Relaxed structures: Al3Ga2N5

The amount of Si in Al3Ga2N5 was varied, by putting it in place of one Ga atom in cells of 30 and 20 atoms. In each cell the atoms and the lattice relaxed.

Al3Ga2N5 (R-3m), relaxed in PBEsol (VASP):
{"group": "R-3m", "cell": {"a": 2.911, "c": 35.7}, "sites": [["Al", "3b", 0, 0, 0.5], ["Al", "6c", 0, 0, 0.1014], ["Ga", "6c", 0, 0, 0.2989], ["N", "3a", 0, 0, 0], ["N", "6c", 0, 0, 0.1993], ["N", "6c", 0, 0, 0.4027]]}

Si substituting for Ga in Al3Ga2N5 (R-3m), 16.7% Si, relaxed in PBEsol (VASP):
30
Lattice="-4.3701 -2.5231 -0.0021 -0.0009 -5.0446 -0.0011 1.461 0.8435 11.8976" pbc="T T T"
N -3 -4.994 0.095
N -1.367 -2.471 0.099
N 0.001 -0.1 0.097
Ga -1.457 -4.203 1.209
Ga -2.913 -1.682 1.209
Si 0.001 -1.681 1.242
N -2.997 -3.412 2.434
N 0.002 -3.262 2.436
N -1.368 -0.889 2.436
Al -2.919 -5.039 3.615
Al -1.447 -2.517 3.616
Al 0.002 -0.007 3.617
N -1.456 -4.202 4.749
N -2.911 -1.682 4.749
N 0.003 -1.68 4.799
Al -2.916 -3.365 5.944
Al 0.002 -3.357 5.945
Al -1.45 -0.842 5.945
N -2.908 -5.05 7.096
N -0.002 -5.036 7.097
N -1.456 -2.522 7.097
Al -1.457 -4.202 8.273
Al -2.912 -1.683 8.273
Al 0.003 -1.679 8.275
N -2.913 -3.363 9.388
N 0.001 -3.361 9.428
N -1.454 -0.841 9.428
Ga -2.912 -5.025 10.661
Ga -1.472 -2.531 10.66
Ga 0.018 -0.008 10.663

Si substituting for Ga in Al3Ga2N5 (R-3m), 25% Si, spin-polarized, relaxed in PBEsol (VASP):
20
Lattice="1.4283 2.528 0.0375 -1.4283 2.528 0.0375 0 2.0489 24.5287" pbc="T T T"
N -0.015 0.611 0.713
Si -0.015 4.019 1.543
N -0.015 2.008 2.79
Al -0.015 0.372 3.955
N -0.015 3.719 5.14
Al -0.015 1.994 6.311
N -0.015 5.341 7.496
Al -0.015 3.618 8.669
N -0.015 1.915 9.759
Ga -0.015 5.242 11.089
N -0.015 3.542 12.269
Ga -0.015 1.825 13.507
N -0.015 5.172 14.777
Al -0.015 3.457 15.929
N -0.015 1.747 17.04
Al -0.015 5.082 18.287
N -0.015 3.371 19.393
Al -0.015 6.719 20.648
N -0.015 5.084 21.697
Ga -0.015 2.8 23.085
